Relaxed structures: Sc3RhAl3Sn2

Films of Sc3RhAl3Sn2 with (10-10) faces were cut to different thicknesses. Each has the bulk's composition, and bare surfaces. Indices refer to the conventional cell of the ordered crystal (P-62m). The in-plane lattice was held at the bulk's, and all atoms relaxed.

Sc3RhAl3Sn2 (P-62m), relaxed in PBEsol:
{"group": "P-62m", "cell": {"a": 6.938, "c": 4.113}, "sites": [["Al", "3g", 0, 0.2265, 0.5], ["Rh", "1a", 0, 0, 0], ["Sc", "3f", 0, 0.6048, 0], ["Sn", "2d", "1/3", "2/3", 0.5]]}

Sc3RhAl3Sn2 (P-62m), relaxed in r2SCAN+D3(BJ)+SOC:
{"group": "P-62m", "cell": {"a": 6.929, "c": 4.133}, "sites": [["Al", "3g", 0, 0.2256, 0.5], ["Rh", "1a", 0, 0, 0], ["Sc", "3f", 0, 0.6041, 0], ["Sn", "2d", "1/3", "2/3", 0.5]]}

The (10-10) surface of Sc3RhAl3Sn2 (P-62m), 6.0 Å film, relaxed in r2SCAN:
9
Lattice="6.9731 0 0 0 4.1544 0 0 0 17.7512" pbc="T T F"
Sc 2.095 0 6.64
Sn 0.001 2.077 6.634
Al 4.321 2.077 7.556
Rh 3.431 0 8.876
Sc 6.357 0 8.876
Al 1.786 2.077 8.876
Al 4.321 2.077 10.195
Sc 2.095 0 11.111
Sn 0.001 2.077 11.118

The (10-10) surface of Sc3RhAl3Sn2 (P-62m), 6.0 Å film, relaxed in PBEsol:
9
Lattice="6.9374 0 0 0 4.1127 0 0 0 17.7512" pbc="T T F"
Sc 2.099 0 6.644
Sn 0.003 2.056 6.634
Al 4.296 2.056 7.55
Rh 3.411 0 8.876
Sc 6.313 0 8.876
Al 1.761 2.056 8.876
Al 4.296 2.056 10.201
Sc 2.099 0 11.107
Sn 0.003 2.056 11.118

The (10-10) surface of Sc3RhAl3Sn2 (P-62m), 6.0 Å film, relaxed in r2SCAN+D3(BJ)+SOC:
9
Lattice="6.9288 0 0 0 4.1336 0 0 0 17.7512" pbc="T T F"
Sc 2.092 0 6.631
Sn 6.926 2.067 6.631
Al 4.29 2.067 7.555
Rh 3.406 0 8.876
Sc 6.317 0 8.876
Al 1.77 2.067 8.876
Al 4.29 2.067 10.197
Sc 2.092 0 11.12
Sn 6.926 2.067 11.121

The (10-10) surface of Sc3RhAl3Sn2 (P-62m), 12.0 Å film, relaxed in r2SCAN:
18
Lattice="6.9731 0 0 0 4.1544 0 0 0 23.7592" pbc="T T F"
Sc 2.125 0 6.674
Sn 0.031 2.077 6.68
Al 4.281 2.077 7.511
Sc 6.291 0 8.766
Al 1.868 2.077 8.838
Rh 3.477 0 8.957
Al 4.263 2.077 10.211
Sn 6.963 2.077 10.873
Sc 2.079 0 11.294
Sc 5.566 0 12.465
Sn 3.476 2.077 12.886
Al 0.777 2.077 13.548
Rh 6.964 0 14.803
Al 5.355 2.077 14.922
Sc 2.805 0 14.993
Al 0.794 2.077 16.248
Sc 5.612 0 17.085
Sn 3.517 2.077 17.08

The (10-10) surface of Sc3RhAl3Sn2 (P-62m), 12.0 Å film, relaxed in PBEsol:
18
Lattice="6.9374 0 0 0 4.1127 0 0 0 23.7592" pbc="T T F"
Sc 2.127 0 6.692
Sn 0.032 2.056 6.693
Al 4.265 2.056 7.52
Sc 6.263 0 8.793
Al 1.845 2.056 8.851
Rh 3.455 0 8.964
Al 4.245 2.056 10.228
Sn 6.925 2.056 10.877
Sc 2.062 0 11.301
Sc 5.531 0 12.458
Sn 3.456 2.056 12.882
Al 0.776 2.056 13.531
Rh 6.924 0 14.795
Al 5.313 2.056 14.908
Sc 2.795 0 14.966
Al 0.796 2.056 16.24
Sc 5.595 0 17.067
Sn 3.501 2.056 17.066

The (10-10) surface of Sc3RhAl3Sn2 (P-62m), 12.0 Å film, relaxed in r2SCAN+D3(BJ)+SOC:
18
Lattice="6.9288 0 0 0 4.1336 0 0 0 23.7592" pbc="T T F"
Sc 2.123 0 6.679
Sn 0.029 2.067 6.685
Al 4.257 2.067 7.525
Sc 6.26 0 8.781
Al 1.851 2.067 8.847
Rh 3.453 0 8.975
Al 4.235 2.067 10.224
Sn 6.916 2.067 10.874
Sc 2.056 0 11.31
Sc 5.521 0 12.45
Sn 3.452 2.067 12.885
Al 0.77 2.067 13.535
Rh 6.917 0 14.784
Al 5.316 2.067 14.912
Sc 2.795 0 14.978
Al 0.793 2.067 16.234
Sc 5.587 0 17.081
Sn 3.493 2.067 17.074

The (10-10) surface of Sc3RhAl3Sn2 (P-62m), 18.0 Å film, relaxed in r2SCAN:
27
Lattice="6.9731 0 0 0 4.1544 0 0 0 29.7673" pbc="T T F"
Sc 2.145 0 6.65
Sn 0.045 2.077 6.65
Al 4.292 2.077 7.477
Sc 6.296 0 8.746
Al 1.876 2.077 8.815
Rh 3.487 0 8.941
Al 4.277 2.077 10.178
Sn 6.97 2.077 10.857
Sc 2.102 0 11.24
Sc 5.569 0 12.46
Sn 3.467 2.077 12.874
Al 0.755 2.077 13.52
Sc 2.734 0 14.884
Rh 6.943 0 14.884
Al 5.383 2.077 14.884
Al 0.755 2.077 16.247
Sn 3.467 2.077 16.894
Sc 5.569 0 17.308
Sc 2.102 0 18.527
Sn 6.97 2.077 18.91
Al 4.277 2.077 19.589
Rh 3.487 0 20.827
Sc 6.296 0 21.021
Al 1.876 2.077 20.952
Al 4.292 2.077 22.29
Sc 2.145 0 23.117
Sn 0.045 2.077 23.117

The (10-10) surface of Sc3RhAl3Sn2 (P-62m), 18.0 Å film, relaxed in PBEsol:
27
Lattice="6.9374 0 0 0 4.1127 0 0 0 29.7673" pbc="T T F"
Sc 2.154 0 6.685
Sn 0.045 2.056 6.671
Al 4.279 2.056 7.505
Sc 6.267 0 8.795
Al 1.85 2.056 8.843
Rh 3.461 0 8.962
Al 4.256 2.056 10.213
Sn 6.93 2.056 10.875
Sc 2.084 0 11.27
Sc 5.537 0 12.476
Sn 3.45 2.056 12.882
Al 0.757 2.056 13.518
Sc 2.728 0 14.884
Rh 6.91 0 14.884
Al 5.346 2.056 14.884
Al 0.757 2.056 16.249
Sn 3.45 2.056 16.885
Sc 5.537 0 17.292
Sc 2.084 0 18.497
Sn 6.93 2.056 18.892
Al 4.256 2.056 19.555
Rh 3.461 0 20.805
Al 1.85 2.056 20.924
Sc 6.267 0 20.973
Al 4.279 2.056 22.263
Sc 2.154 0 23.083
Sn 0.045 2.056 23.096

The (10-10) surface of Sc3RhAl3Sn2 (P-62m), 18.0 Å film, relaxed in r2SCAN+D3(BJ)+SOC:
27
Lattice="6.9288 0 0 0 4.1336 0 0 0 29.7673" pbc="T T F"
Sc 2.146 0 6.675
Sn 0.043 2.067 6.675
Al 4.27 2.067 7.51
Sc 6.266 0 8.783
Al 1.859 2.067 8.844
Rh 3.462 0 8.977
Al 4.248 2.067 10.209
Sn 6.924 2.067 10.878
Sc 2.08 0 11.274
Sc 5.525 0 12.466
Sn 3.444 2.067 12.886
Al 0.751 2.067 13.524
Sc 2.727 0 14.884
Rh 6.898 0 14.884
Al 5.344 2.067 14.884
Al 0.751 2.067 16.243
Sn 3.444 2.067 16.881
Sc 5.525 0 17.302
Sc 2.08 0 18.493
Sn 6.924 2.067 18.889
Al 4.248 2.067 19.558
Rh 3.462 0 20.79
Al 1.859 2.067 20.923
Sc 6.266 0 20.984
Al 4.27 2.067 22.257
Sc 2.146 0 23.092
Sn 0.043 2.067 23.092
